Relaxed structures: AlIn2GaAs2Sb2

In AlIn2GaAs2Sb2, every Sb atom was replaced by P or Bi. Each began in the structure of AlIn2GaAs2Sb2, and the atoms and the lattice relaxed within its symmetry.

AlIn2GaAs2P2 (Pmm2), relaxed in PBEsol (VASP):
{"group": "Pmm2", "cell": {"a": 4.085, "b": 8.117, "c": 5.789}, "sites": [["Al", "1b", 0, 0.5, 0.2422], ["As", "1c", 0.5, 0, 0.4788], ["As", "1d", 0.5, 0.5, 0.4784], ["Ga", "1a", 0, 0, 0.2417], ["In", "2h", 0.5, 0.25, 0.7592], ["P", "2g", 0, 0.2497, 0.0202]]}

AlIn2GaAs2Bi2 (Pmm2), relaxed in PBEsol (VASP):
{"group": "Pmm2", "cell": {"a": 4.335, "b": 8.802, "c": 6.249}, "sites": [["Al", "1b", 0, 0.5, 0.2768], ["As", "1c", 0.5, 0, 0.4818], ["As", "1d", 0.5, 0.5, 0.4845], ["Bi", "2g", 0, 0.2509, 0.0195], ["Ga", "1a", 0, 0, 0.2693], ["In", "2h", 0.5, 0.2486, 0.7242]]}

AlIn2GaAs2Bi2 (Pmm2), held on the lattice of AlIn2GaAs2Sb2, relaxed in PBEsol (VASP):
{"group": "Pmm2", "cell": {"a": 4.292, "b": 8.678, "c": 6.116}, "sites": [["Al", "1b", 0, 0.5, 0.278], ["As", "1c", 0.5, 0, 0.4805], ["As", "1d", 0.5, 0.5, 0.4838], ["Bi", "2g", 0, 0.2511, 0.0198], ["Ga", "1a", 0, 0, 0.27], ["In", "2h", 0.5, 0.2485, 0.7241]]}
